Trigonal RbYSnBr6 from first principles

This crystal was built from RbScSnBr6 (P312) by replacing Sc by Y.

How was it computed?
We optimised the atoms and lattice with plane-wave r2SCAN in our DFT code, keeping the symmetry. We then ran the hybrid HSE06 (our DFT code) on the result. For comparison we relaxed it with PBEsol (our DFT code).

Computing times, on virtual CPUs of a shared Intel Xeon server
Method | k-points | One run
r2SCAN (our DFT code) | 4×4×4 | 2.1 min on 1 CPU
PBEsol (our DFT code) | 4×4×4 | 79 s on 1 CPU
r2SCAN+SOC (our DFT code) | 4×4×4 | 2.6 min on 2 CPUs
TASK (VASP) | 4×4×4 | not given
HSE06 (our DFT code) | 2×2×2 | 68 s on 1 CPU
HSE03 (VASP) | 2×2×2 | not given
One run is the wall time to compute the 9-atom cell from scratch, at fixed geometry with those k-points, plus any analysis of its bands, orbitals and charges, which differs between methods.

The formation energy's elemental references include the Br2 molecule.

What does the calculation predict?
Band gap (eV): r2SCAN gives 3.80, HSE06 gives 4.31, PBEsol gives 3.38
Formation energy (eV/atom): r2SCAN gives −1.822, PBEsol gives −1.654
Volume per atom (Å³): r2SCAN gives 40.16, PBEsol gives 39.13
Bulk modulus (GPa): PBEsol gives 11
Harmonic-mean electron mass (m_e): r2SCAN gives 1.651, PBEsol gives 1.498
Harmonic-mean hole mass (m_e): PBEsol gives 4.06

In r2SCAN the gap is direct; the valence edge is mainly Br p and Sn s; the conduction edge is mainly Sn p and Y d. The machine-learned potential MACE-MPA-0 disagrees on the volume per atom, giving 43.20 Å³.

What is known of its stability?
At 0 K, r2SCAN finds a vibration that is very soft or unstable.

Where are the atoms?
The crystal is trigonal (P312). Its primitive cell in extended XYZ format, in Å:
9
Lattice="7.5412 0 0 -3.7706 6.5309 0 0 0 7.3382" pbc="T T T"
Y 0 4.354 3.669
Br -1.293 2.47 2.038
Br 2.278 4.176 2.038
Br -0.984 6.416 2.038
Br 0.984 6.416 5.3
Br 1.293 2.47 5.3
Br -2.278 4.176 5.3
Rb 0 0 0
Sn 3.771 2.177 3.669